Trigonal Ge7S2Se2Te3 from first principles

This crystal was derived from Pb7S2Se2Te3 (R-3m; itself made from PbTe by substitution) by replacing Pb by Ge.

Method
Structure relaxed by r2SCAN in the program VASP. Relaxed separately: PBEsol (VASP) and the machine-learned potential MACE-MPA-0.

Computing times, on virtual CPUs of a shared AMD EPYC server
Method | k-points | One run
r2SCAN (VASP) | 7×7×7 | 3.7 min on 12 CPUs
PBEsol (VASP) | 7×7×7 | 3.4 min on 6 CPUs
mBEEF (VASP) | 7×7×7 | 5.8 min on 8 CPUs
MACE-MPA-0 | n/a | under 1 s on 1 CPU
One run is the wall time to compute the 14-atom cell from scratch, at fixed geometry with those k-points, plus any analysis of its bands, orbitals and charges, which differs between methods.

A machine-learned potential finds that this structure, once disturbed, distorts and gains at least 23 meV per atom. Spin-orbit coupling is left out of the properties listed below, though the crystal holds Te. The formation energy's elemental references include the S8 molecule.

Properties
Property | r2SCAN | PBEsol | MACE-MPA-0
Band gap (eV) | 0.23 | 0.02 | n/a
Formation energy (eV/atom) | −0.057 | −0.163 | −0.145
Volume per atom (Å³) | 23.23 | 22.50 | 23.68
Bulk modulus (GPa) | n/a | n/a | 58

The r2SCAN gap is so narrow that the bands may be crossed or inverted.

Stability
At 0 K, MACE-MPA-0 finds it unstable, with imaginary vibration at the zone centre (down to 102i cm⁻¹).

Structure
The crystal is trigonal, R-3m (No. 166, hexagonal axes), with a = 4.043 Å, c = 68.911 Å. Its sites are S 6c (0, 0, 0.3546); Se 6c (0, 0, 0.2157); Te 6c (0, 0, 0.0686), 3b (0, 0, 1/2); Ge 6c (0, 0, 0.4279), 6c (0, 0, 0.1406), 6c (0, 0, 0.2909), 3a (0, 0, 0).